Relaxed structures: In2GaTe2Se

One point defect at a time was put into In2GaTe2Se: Se-on-Ga antisite; Te vacancy (next to 4 Ga and 2 In); Te vacancy (next to 1 Ga and 5 In). The perfect cell has 30 atoms. Its lattice was held, and the atoms relaxed.

A neutral Se-on-Ga antisite in In2GaTe2Se (I4mm), 30-atom cell, relaxed in r2SCAN:
{"group": "I4", "cell": {"a": 9.565, "c": 17.771}, "sites": [["Ga", "8c", 0.0926, 0.6929, 0.4245], ["In", "2a", 0, 0, 0.271], ["In", "2a", 0, 0, 0.6034], ["In", "8c", 0.1006, 0.699, 0.1083], ["In", "8c", 0.1026, 0.7052, 0.7671], ["Se", "2a", 0, 0, 0.7536], ["Se", "2a", 0, 0, 0.934], ["Se", "8c", 0.0987, 0.6975, 0.2692], ["Te", "2a", 0, 0, 0.1117], ["Te", "2a", 0, 0, 0.4308], ["Te", "8c", 0.1002, 0.6994, 0.5967], ["Te", "8c", 0.1038, 0.7024, 0.9332]]}

A neutral Se-on-Ga antisite in In2GaTe2Se (I4mm), 30-atom cell, relaxed in PBEsol:
{"group": "I4", "cell": {"a": 9.409, "c": 17.744}, "sites": [["Ga", "8c", 0.0946, 0.6944, 0.4247], ["In", "2a", 0, 0, 0.2701], ["In", "2a", 0, 0, 0.6056], ["In", "8c", 0.1005, 0.6988, 0.1091], ["In", "8c", 0.1017, 0.7035, 0.7668], ["Se", "2a", 0, 0, 0.7565], ["Se", "2a", 0, 0, 0.9331], ["Se", "8c", 0.098, 0.6978, 0.2695], ["Te", "2a", 0, 0, 0.1092], ["Te", "2a", 0, 0, 0.4315], ["Te", "8c", 0.1, 0.6995, 0.5947], ["Te", "8c", 0.1041, 0.7027, 0.9337]]}

A neutral Te vacancy (next to 4 Ga and 2 In) in In2GaTe2Se (I4mm), 30-atom cell, relaxed in r2SCAN:
{"group": "I4", "cell": {"a": 9.565, "c": 17.771}, "sites": [["Ga", "2a", 0, 0, 0.5293], ["Ga", "8c", 0.0959, 0.7029, 0.014], ["In", "2a", 0, 0, 0.033], ["In", "2a", 0, 0, 0.2017], ["In", "8c", 0.0958, 0.6957, 0.3618], ["In", "8c", 0.1003, 0.7037, 0.7036], ["Se", "2a", 0, 0, 0.3558], ["Se", "8c", 0.1045, 0.6858, 0.8622], ["Te", "2a", 0, 0, 0.6961], ["Te", "8c", 0.0865, 0.6945, 0.5262], ["Te", "8c", 0.1017, 0.6974, 0.1949]]}

A neutral Te vacancy (next to 4 Ga and 2 In) in In2GaTe2Se (I4mm), 30-atom cell, relaxed in PBEsol:
{"group": "I4", "cell": {"a": 9.409, "c": 17.744}, "sites": [["Ga", "2a", 0, 0, 0.5264], ["Ga", "8c", 0.1001, 0.7035, 0.0159], ["In", "2a", 0, 0, 0.0322], ["In", "2a", 0, 0, 0.203], ["In", "8c", 0.0985, 0.6959, 0.3616], ["In", "8c", 0.1003, 0.7027, 0.7051], ["Se", "2a", 0, 0, 0.3575], ["Se", "8c", 0.1041, 0.6882, 0.8624], ["Te", "2a", 0, 0, 0.6919], ["Te", "8c", 0.089, 0.6956, 0.5273], ["Te", "8c", 0.1014, 0.6978, 0.1916]]}

A neutral Te vacancy (next to 1 Ga and 5 In) in In2GaTe2Se (I4mm), 30-atom cell, relaxed in r2SCAN:
{"group": "I4", "cell": {"a": 9.565, "c": 17.771}, "sites": [["Ga", "2a", 0, 0, 0.5109], ["Ga", "8c", 0.0962, 0.7027, 0.025], ["In", "2a", 0, 0, 0.1983], ["In", "2a", 0, 0, 0.8423], ["In", "8c", 0.0834, 0.6911, 0.3676], ["In", "8c", 0.0953, 0.7472, 0.7079], ["Se", "2a", 0, 0, 0.3675], ["Se", "8c", 0.0933, 0.6932, 0.8763], ["Te", "2a", 0, 0, 0.0315], ["Te", "8c", 0.0765, 0.6996, 0.2044], ["Te", "8c", 0.1022, 0.711, 0.532]]}

A neutral Te vacancy (next to 1 Ga and 5 In) in In2GaTe2Se (I4mm), 30-atom cell, relaxed in PBEsol:
{"group": "I4", "cell": {"a": 9.409, "c": 17.744}, "sites": [["Ga", "2a", 0, 0, 0.5129], ["Ga", "8c", 0.0984, 0.7009, 0.0258], ["In", "2a", 0, 0, 0.198], ["In", "2a", 0, 0, 0.845], ["In", "8c", 0.0952, 0.7533, 0.7088], ["In", "8c", 0.0956, 0.6958, 0.3666], ["Se", "2a", 0, 0, 0.3674], ["Se", "8c", 0.1015, 0.6944, 0.8759], ["Te", "2a", 0, 0, 0.0302], ["Te", "8c", 0.076, 0.6959, 0.2011], ["Te", "8c", 0.1007, 0.7055, 0.5344]]}
